Trigonal MgScInSiO6 from first principles

MgScInSiO6 was derived from MgIn2SnO6 (R3) by replacing 50% of the In by Al in an ordered pattern, then replacing Sn by Si, then replacing Al by Sc.

How was it computed?
The geometry is from HSE06 (VASP, 520 eV cutoff) under symmetry constraints. Single-point runs followed with RPA@r2SCAN (VASP). Values from r2SCAN (VASP) follow a separate relaxation.

Computing times, on virtual CPUs of a shared AMD EPYC server
Method | k-points | One run
HSE06 (VASP) | 3×3×3 | 9.1 min on 4 CPUs
r2SCAN (VASP) | 6×6×6 | 2.8 min on 1 CPU
mBJ (VASP) | 6×6×6 | 5.9 min on 1 CPU
HSE12s (VASP) | 3×3×3 | 14 min on 4 CPUs
RPA@r2SCAN (VASP) | n/a | 36 min on 16 CPUs
HSE06+BSE (VASP) | 6×6×6 | 13 min on 16 CPUs
One run is the wall time to compute the 10-atom cell from scratch, at fixed geometry with those k-points, plus any analysis of its bands, orbitals and charges, which differs between methods. Semilocal runs correct the energies, forces and stresses of HSE06 (VASP) and HSE12s (VASP) for a coarse k-mesh, and a single run's time leaves them out. The time of a method with +BSE in its name includes its semilocal bands and screening, but not the run whose gap it borrows. The RPA's time for a cell covers about twenty starts of its program, on the primitive cell and several k-meshes, which count as one run.

The RPA's numerical error is about 5 meV per atom in a crystal with a clear gap and 15 in one without, or at times three times that, so it doesn't resolve smaller differences. The HSE06 k-mesh is coarse, which can put its gap about 0.05 eV off.

What does the calculation predict?
Band gap (eV): HSE06 gives 5.12, r2SCAN gives 3.96
Formation energy (eV/atom): HSE06 gives −2.733, r2SCAN gives −2.882, RPA@r2SCAN gives −2.885
Volume per atom (Å³): HSE06 gives 10.20, r2SCAN gives 10.21
Harmonic-mean electron mass (m_e): HSE06 gives 0.426, r2SCAN gives 0.440

In HSE06 the gap is indirect; the conduction edge is mainly In s and O s. Excitons were added by the Bethe-Salpeter equation (HSE06+BSE, in VASP), on PBEsol bands moved rigidly to the gap of HSE06. The equation's k-mesh and limited bands can put its refractive index 5% off, or 10% near the absorption edge. HSE06's gap is often 1 to 3 eV too narrow in a wide-gap crystal, and about 1 eV in a thin film, which puts the excitons too low by as much, and an index up to 15% too high. In HSE06+BSE, the mean refractive index at 589 nm is 2.03.

What is known of its stability?
At 0 K, the machine-learned potential MACE-MPA-0 finds no imaginary vibration in a supercell of 80 atoms.

Where are the atoms?
The crystal is trigonal (R3). Its primitive cell in extended XYZ format, in Å:
10
Lattice="2.5545 1.4749 4.5109 -2.5545 1.4749 4.5109 0 -2.9497 4.5109" pbc="T T T"
O -1.43 0.118 5.492
O 0.817 1.18 5.492
O 0.613 -1.297 5.492
O -0.553 1.416 7.569
O 1.503 -0.229 7.569
O -0.95 -1.187 7.569
Mg 0 0 0.027
Sc 0 0 10.623
In 0 0 3.742
Si 0 0 6.621